Relaxed structures: Li3VF6

In Li3VF6, every V atom was replaced by Fe or Co. Each began in the structure of Li3VF6, and the atoms and the lattice relaxed within its symmetry.

Li3VF6 (R-3), spin-polarized, unstable to distortion according to a learned potential, relaxed in PBE (VASP):
{"group": "R-3", "cell": {"a": 8.614, "c": 10.151}, "sites": [["F", "18f", 0.0159, 0.1854, 0.3806], ["F", "18f", 0.0239, 0.201, 0.8958], ["Li", "18f", 0.0387, 0.2667, 0.7126], ["V", "3a", 0, 0, 0], ["V", "3b", 0, 0, 0.5]]}

Li3FeF6 (R-3), spin-polarized, unstable to distortion according to a learned potential, relaxed in PBE (VASP):
{"group": "R-3", "cell": {"a": 8.603, "c": 10.198}, "sites": [["F", "18f", 0.0156, 0.1862, 0.3816], ["F", "18f", 0.0249, 0.2013, 0.8953], ["Fe", "3a", 0, 0, 0], ["Fe", "3b", 0, 0, 0.5], ["Li", "18f", 0.0406, 0.2674, 0.7129]]}
